Relaxed structures: Co2WMoO8

A uniaxial stress strained Co2WMoO8 along [100]. Positive strain is tensile. Indices refer to the conventional cell of the ordered crystal (P2). The atoms and the rest of the lattice relaxed, so that the only stress is the imposed one.

Co2WMoO8 (P2), -1.2% uniaxial strain along [100], spin-polarized, relaxed in PBE (VASP):
{"group": "P2", "cell": {"a": 4.592, "b": 5.745, "c": 4.968, "beta": 90.55}, "sites": [["Co", "1c", 0.5, 0.3414, 0], ["Co", "1d", 0.5, 0.6581, 0.5], ["Mo", "1a", 0, 0.8188, 0], ["O", "2e", 0.2211, 0.8897, 0.3225], ["O", "2e", 0.2232, 0.1108, 0.8213], ["O", "2e", 0.2599, 0.376, 0.3461], ["O", "2e", 0.2608, 0.6264, 0.8476], ["W", "1b", 0, 0.1756, 0.5]]}

Co2WMoO8 (P2), -2.4% uniaxial strain along [100], spin-polarized, relaxed in PBE (VASP):
{"group": "P2", "cell": {"a": 4.537, "b": 5.772, "c": 4.981, "beta": 90.55}, "sites": [["Co", "1c", 0.5, 0.3426, 0], ["Co", "1d", 0.5, 0.6571, 0.5], ["Mo", "1a", 0, 0.8201, 0], ["O", "2e", 0.223, 0.89, 0.3224], ["O", "2e", 0.2251, 0.1104, 0.821], ["O", "2e", 0.2601, 0.3756, 0.3455], ["O", "2e", 0.261, 0.6268, 0.847], ["W", "1b", 0, 0.1744, 0.5]]}

Co2WMoO8 (P2), -3.6% uniaxial strain along [100], spin-polarized, relaxed in PBE (VASP):
{"group": "P2", "cell": {"a": 4.481, "b": 5.8, "c": 4.994, "beta": 90.56}, "sites": [["Co", "1c", 0.5, 0.3437, 0], ["Co", "1d", 0.5, 0.6562, 0.5], ["Mo", "1a", 0, 0.8214, 0], ["O", "2e", 0.225, 0.8903, 0.3224], ["O", "2e", 0.227, 0.1101, 0.8208], ["O", "2e", 0.2602, 0.3752, 0.3449], ["O", "2e", 0.2612, 0.6272, 0.8464], ["W", "1b", 0, 0.1732, 0.5]]}

Co2WMoO8 (P2), -3.6% uniaxial strain along [100], other dimensions held, spin-polarized, relaxed in PBE (VASP):
{"group": "P2", "cell": {"a": 4.481, "b": 5.718, "c": 4.955, "beta": 90.53}, "sites": [["Co", "1c", 0.5, 0.3441, 0], ["Co", "1d", 0.5, 0.6564, 0.5], ["Mo", "1a", 0, 0.8207, 0], ["O", "2e", 0.2264, 0.8903, 0.3234], ["O", "2e", 0.2281, 0.1098, 0.822], ["O", "2e", 0.2605, 0.3777, 0.3437], ["O", "2e", 0.2616, 0.6246, 0.8451], ["W", "1b", 0, 0.1737, 0.5]]}
